Orthorhombic Zr6Co6Li2Ni from first principles

Zr6Co6Li2Ni was modelled from Zr2Co2Cu (Immm) by replacing Cu by Li, then replacing 33.3% of the Li by Ni in an ordered pattern.

The geometry is from r2SCAN (VASP, 520 eV cutoff) under symmetry constraints. Values from PBEsol (VASP) and the machine-learned potential PET-OMat-S follow a separate relaxation.

Computing times, on virtual CPUs of a shared Intel Xeon server
Method | k-points | One run
r2SCAN (VASP) | 6×6×6 | not given
r2SCAN (GPAW) | 6×6×6 | 18 min on 8 CPUs
PBEsol (VASP) | 6×6×6 | not given
PET-OMat-S | n/a | under 1 s on 1 CPU
One run is the wall time to compute the 15-atom cell from scratch, at fixed geometry with those k-points, plus any analysis of its bands, orbitals and charges, which differs between methods.

The properties listed below are for a state with no moment on Co or Ni. The density of states is a broadened average over interpolated bands, and can be 20% or more from the value at the Fermi level itself.

The crystal is orthorhombic (Immm). Its primitive cell in POSCAR format:
Zr6Co6Li2Ni
1.0
-5.2083 0 0
0 0 -7.3424
-2.6042 -6.0179 -3.6712
Co Ni Li Zr
6 1 2 6
Direct
0.7161 0.0016 0.9967
0.0461 0.3317 0.3366
0.3893 0.6667 0.6667
0.2872 0.0016 0.9967
0.6173 0.3317 0.3366
0.944 0.6667 0.6667
0.1667 0.1667 0.6667
0.4975 0.4975 0.005
0.8359 0.8359 0.3283
0.0068 0.2926 0.9864
0.3265 0.6123 0.347
0.6667 0.9579 0.6667
0.0068 0.721 0.9864
0.3265 0.0407 0.347
0.6667 0.3754 0.6667

Property | r2SCAN | PBEsol | PET-OMat-S
Formation energy (eV/atom) | −0.118 | −0.237 | −0.228
Volume per atom (Å³) | 15.34 | 14.94 | 15.52
Bulk modulus (GPa) | n/a | n/a | 118
Density of states within 0.4 eV of E_F (states/eV per atom) | 0.84 | 0.90 | n/a

It has no band gap in r2SCAN, and the states at the Fermi level are mainly Co d and Zr d.

At 0 K, PET-OMat-S finds no imaginary vibration in a supercell of 30 atoms.